Computed properties of Sc3Pt2Ag (P4/mmm)

Sc3Pt2Ag was derived from Sc3Pd2Cu (P4/mmm) by replacing Cu by Ag, then replacing Pd by Pt.

Structure relaxed by r2SCAN in the program VASP. Also run on that structure: the hybrid HSE06 (VASP). Relaxed separately: PBEsol (VASP) and the machine-learned potential MACE-MPA-0.

Computing times, on virtual CPUs of a shared Intel Xeon server
Method | k-points | One run
r2SCAN (VASP) | 12×12×4 | 4.5 min on 2 CPUs
PBEsol (VASP) | 12×12×4 | 1.9 min on 1 CPU
mBEEF (VASP) | 12×12×4 | 3 min on 4 CPUs
HSE06 (VASP) | 10×10×4 | 16 min on 16 CPUs
MACE-MPA-0 | n/a | under 1 s on 1 CPU
One run is the wall time to compute the 6-atom cell from scratch, at fixed geometry with those k-points, plus any analysis of its bands, orbitals and charges, which differs between methods. HSE06 (VASP) takes its exact exchange from every second k-point along each axis.

HSE06 tends to make a metal's bands too wide and its moments too large, so a GGA is often nearer to measurement. The density of states is a broadened average over interpolated bands, and can be 20% or more from the value at the Fermi level itself.

The crystal is tetragonal, P4/mmm (No. 123), with a = 3.324 Å, c = 10.055 Å. Its sites are Sc 1a (0, 0, 0), 2g (0, 0, 0.3181); Ag 1d (1/2, 1/2, 1/2); Pt 2h (1/2, 1/2, 0.1621).

Property | Method and value
Formation energy (eV/atom) | r2SCAN gives −0.998, PBEsol gives −0.919, MACE-MPA-0 gives −0.931
Volume per atom (Å³) | r2SCAN gives 18.51, PBEsol gives 18.02, MACE-MPA-0 gives 18.71
Bulk modulus (GPa) | r2SCAN gives 121, PBEsol gives 123, MACE-MPA-0 gives 102
Density of states at E_F (states/eV per atom) | r2SCAN gives 0.59, HSE06 gives 0.43, PBEsol gives 0.70
Shear modulus (GPa) | r2SCAN gives 43, PBEsol gives 44, MACE-MPA-0 gives 37
Debye temperature from elasticity (K) | r2SCAN gives 270, PBEsol gives 272, MACE-MPA-0 gives 251
Highest phonon at Γ (cm⁻¹) | PBEsol gives 282, MACE-MPA-0 gives 228

It has no band gap in r2SCAN. It has none in HSE06 either.

At 0 K, PBEsol finds no imaginary vibration at the zone centre.